Relaxed structures: PtPd9Zn2

One point defect at a time was put into PtPd9Zn2: Pt-on-Zn antisite; Pd vacancy (site 3 of 4); Pt vacancy. The perfect cell has 48 atoms. Its lattice was held, and the atoms relaxed.

PtPd9Zn2 (P4/mmm), relaxed in r2SCAN:
{"group": "P4/mmm", "cell": {"a": 3.879, "c": 11.692}, "sites": [["Pd", "1a", 0, 0, 0], ["Pd", "2e", 0, 0.5, 0.5], ["Pd", "2g", 0, 0, 0.3353], ["Pd", "4i", 0, 0.5, 0.1714], ["Pt", "1c", 0.5, 0.5, 0], ["Zn", "2h", 0.5, 0.5, 0.3355]]}

PtPd9Zn2 (P4/mmm), relaxed in PBEsol:
{"group": "P4/mmm", "cell": {"a": 3.861, "c": 11.542}, "sites": [["Pd", "1a", 0, 0, 0], ["Pd", "2e", 0, 0.5, 0.5], ["Pd", "2g", 0, 0, 0.335], ["Pd", "4i", 0, 0.5, 0.1708], ["Pt", "1c", 0.5, 0.5, 0], ["Zn", "2h", 0.5, 0.5, 0.336]]}

A neutral Pt-on-Zn antisite in PtPd9Zn2 (P4/mmm), 48-atom cell, relaxed in r2SCAN:
{"group": "I4mm", "cell": {"a": 7.758, "c": 23.385}, "sites": [["Pd", "8c", 0.249, 0.249, 0.7496], ["Pd", "8c", 0.2492, 0.2492, 0.9179], ["Pd", "8c", 0.2493, 0.2493, 0.0824], ["Pd", "8d", 0, 0.2482, 0.8359], ["Pd", "8d", 0, 0.2492, 0.0003], ["Pd", "8d", 0, 0.2498, 0.1646], ["Pd", "8d", 0, 0.2501, 0.664], ["Pd", "8d", 0, 0.2517, 0.5006], ["Pd", "8d", 0, 0.2535, 0.3345], ["Pt", "2a", 0, 0, 0.2501], ["Pt", "2a", 0, 0, 0.4169], ["Pt", "2a", 0, 0, 0.7494], ["Pt", "4b", 0, 0.5, 0.2502], ["Zn", "2a", 0, 0, 0.0828], ["Zn", "2a", 0, 0, 0.5827], ["Zn", "2a", 0, 0, 0.918], ["Zn", "4b", 0, 0.5, 0.0826], ["Zn", "4b", 0, 0.5, 0.4175]]}

A neutral Pt-on-Zn antisite in PtPd9Zn2 (P4/mmm), 48-atom cell, relaxed in PBEsol:
{"group": "I4mm", "cell": {"a": 7.722, "c": 23.084}, "sites": [["Pd", "8c", 0.2491, 0.2491, 0.7496], ["Pd", "8c", 0.2494, 0.2494, 0.0826], ["Pd", "8c", 0.2498, 0.2498, 0.9177], ["Pd", "8d", 0, 0.2484, 0.8356], ["Pd", "8d", 0, 0.2493, 0.0002], ["Pd", "8d", 0, 0.2496, 0.1649], ["Pd", "8d", 0, 0.2501, 0.6645], ["Pd", "8d", 0, 0.2513, 0.5006], ["Pd", "8d", 0, 0.2532, 0.3343], ["Pt", "2a", 0, 0, 0.2501], ["Pt", "2a", 0, 0, 0.4168], ["Pt", "2a", 0, 0, 0.7495], ["Pt", "4b", 0, 0.5, 0.2501], ["Zn", "2a", 0, 0, 0.0826], ["Zn", "2a", 0, 0, 0.5826], ["Zn", "2a", 0, 0, 0.9181], ["Zn", "4b", 0, 0.5, 0.0825], ["Zn", "4b", 0, 0.5, 0.4177]]}

A neutral Pd vacancy (site 3 of 4) in PtPd9Zn2 (P4/mmm), 48-atom cell, relaxed in r2SCAN:
{"group": "I4mm", "cell": {"a": 7.758, "c": 23.385}, "sites": [["Pd", "2a", 0, 0, 0.0006], ["Pd", "2a", 0, 0, 0.3316], ["Pd", "2a", 0, 0, 0.5004], ["Pd", "2a", 0, 0, 0.6672], ["Pd", "2a", 0, 0, 0.832], ["Pd", "4b", 0, 0.5, 0.0005], ["Pd", "4b", 0, 0.5, 0.1674], ["Pd", "4b", 0, 0.5, 0.3316], ["Pd", "8d", 0, 0.2435, 0.0888], ["Pd", "8d", 0, 0.2452, 0.2469], ["Pd", "8d", 0, 0.25, 0.4147], ["Pd", "8d", 0, 0.2503, 0.9143], ["Pd", "8d", 0, 0.2511, 0.7497], ["Pd", "8d", 0, 0.2521, 0.5857], ["Pt", "8c", 0.2485, 0.2485, 0.001], ["Zn", "8c", 0.2489, 0.2489, 0.3316], ["Zn", "8c", 0.2499, 0.2499, 0.1678]]}

A neutral Pd vacancy (site 3 of 4) in PtPd9Zn2 (P4/mmm), 48-atom cell, relaxed in PBEsol:
{"group": "I4mm", "cell": {"a": 7.722, "c": 23.084}, "sites": [["Pd", "2a", 0, 0, 0.0006], ["Pd", "2a", 0, 0, 0.3318], ["Pd", "2a", 0, 0, 0.5002], ["Pd", "2a", 0, 0, 0.6671], ["Pd", "2a", 0, 0, 0.8322], ["Pd", "4b", 0, 0.5, 0.0005], ["Pd", "4b", 0, 0.5, 0.1673], ["Pd", "4b", 0, 0.5, 0.3318], ["Pd", "8d", 0, 0.244, 0.0883], ["Pd", "8d", 0, 0.2454, 0.2471], ["Pd", "8d", 0, 0.2501, 0.4149], ["Pd", "8d", 0, 0.2502, 0.9146], ["Pd", "8d", 0, 0.251, 0.7497], ["Pd", "8d", 0, 0.2519, 0.5854], ["Pt", "8c", 0.2486, 0.2486, 0.0009], ["Zn", "8c", 0.249, 0.249, 0.3315], ["Zn", "8c", 0.2499, 0.2499, 0.1679]]}

A neutral Pt vacancy in PtPd9Zn2 (P4/mmm), 48-atom cell, relaxed in r2SCAN:
{"group": "I4/mmm", "cell": {"a": 7.758, "c": 23.385}, "sites": [["Pd", "8h", 0.2492, 0.2492, 0.5], ["Pd", "16m", 0.247, 0.247, 0.167], ["Pd", "16n", 0, 0.2466, 0.0832], ["Pd", "16n", 0, 0.2501, 0.2509], ["Pd", "16n", 0, 0.2516, 0.4142], ["Pt", "2b", 0, 0, 0.5], ["Pt", "4c", 0, 0.5, 0], ["Zn", "4e", 0, 0, 0.1671], ["Zn", "4e", 0, 0, 0.3329], ["Zn", "8g", 0, 0.5, 0.1669]]}

A neutral Pt vacancy in PtPd9Zn2 (P4/mmm), 48-atom cell, relaxed in PBEsol:
{"group": "I4/mmm", "cell": {"a": 7.722, "c": 23.084}, "sites": [["Pd", "8h", 0.2499, 0.2499, 0], ["Pd", "16m", 0.2475, 0.2475, 0.3332], ["Pd", "16n", 0, 0.2467, 0.4169], ["Pd", "16n", 0, 0.2501, 0.2493], ["Pd", "16n", 0, 0.2515, 0.0853], ["Pt", "2a", 0, 0, 0], ["Pt", "4c", 0, 0.5, 0], ["Zn", "4e", 0, 0, 0.1674], ["Zn", "4e", 0, 0, 0.3326], ["Zn", "8g", 0, 0.5, 0.1671]]}
